Crystal record: LiCd2GaSe4 (I-4)

The starting structure is a calculated one from the Alexandria database (agm004786155).

Method
VASP relaxed the cell in PBEsol, with PBE PAW potentials (Li_sv, Ga_d, Se, Cd), a 520 eV cutoff, Gaussian smearing of 0.02 eV. That geometry also served for PBEsol+SOC (GPAW). A copy was also relaxed with the hybrid HSE06 (VASP).

Computing times, on virtual CPUs of a shared Intel Xeon server
Method | k-points | One run
PBEsol (VASP) | 6×6×6 | not given
PBEsol+SOC (GPAW) | 6×6×6 | 3 min on 2 CPUs
r2SCAN (GPAW) | 6×6×6 | 7.8 min on 8 CPUs
MGGAC (VASP) | 6×6×6 | not given
revM06 (VASP) | 3×3×3 | not given
HSE06 (VASP) | 3×3×3 | not given
One run is the wall time to compute the 8-atom cell from scratch, at fixed geometry with those k-points, plus any analysis of its bands, orbitals and charges, which differs between methods. Semilocal runs correct the energies, forces and stresses of revM06 (VASP) and HSE06 (VASP) for a coarse k-mesh, and a single run's time leaves them out.

The HSE06 k-mesh is coarse, which can put its gap about 0.05 eV off.

Structure
data_LiCd2GaSe4
_symmetry_space_group_name_H-M 'I-4'
_symmetry_Int_Tables_number 82
_cell_length_a 5.867
_cell_length_b 5.867
_cell_length_c 11.802
_cell_angle_alpha 90
_cell_angle_beta 90
_cell_angle_gamma 90
loop_
_atom_site_label
_atom_site_fract_x
_atom_site_fract_y
_atom_site_fract_z
Li1 0 0 0
Ga1 0 0.5 0.25
Se1 0.2228 0.2568 0.127
Cd1 0 0 0.5
Cd2 0.5 0 0.25

Li has 4 Se at 2.50 Å; Cd has 4 Se at 2.63 to 2.65 Å; Ga has 4 Se at 2.42 Å.

Stability
At 0 K, PBEsol finds no imaginary vibration at the zone centre.

Properties
Property | Method and value
Band gap (eV) | PBEsol gives 1.24, HSE06 gives 2.24, PBEsol+SOC gives 1.12
Formation energy (eV/atom) | PBEsol gives −0.719, HSE06 gives −0.898
Volume per atom (Å³) | PBEsol gives 25.39, HSE06 gives 25.97
Bulk modulus (GPa) | PBEsol gives 45
Harmonic-mean electron mass (m_e) | PBEsol gives 0.131, HSE06 gives 0.167
Harmonic-mean hole mass (m_e) | PBEsol gives 0.34, HSE06 gives 0.40

In PBEsol the gap is direct; the valence edge is mainly Se p. revM06 typically makes a semiconductor's gap 1.3 eV too wide. The hybrid revM06 in the program VASP disagrees on the band gap, giving 3.68 eV.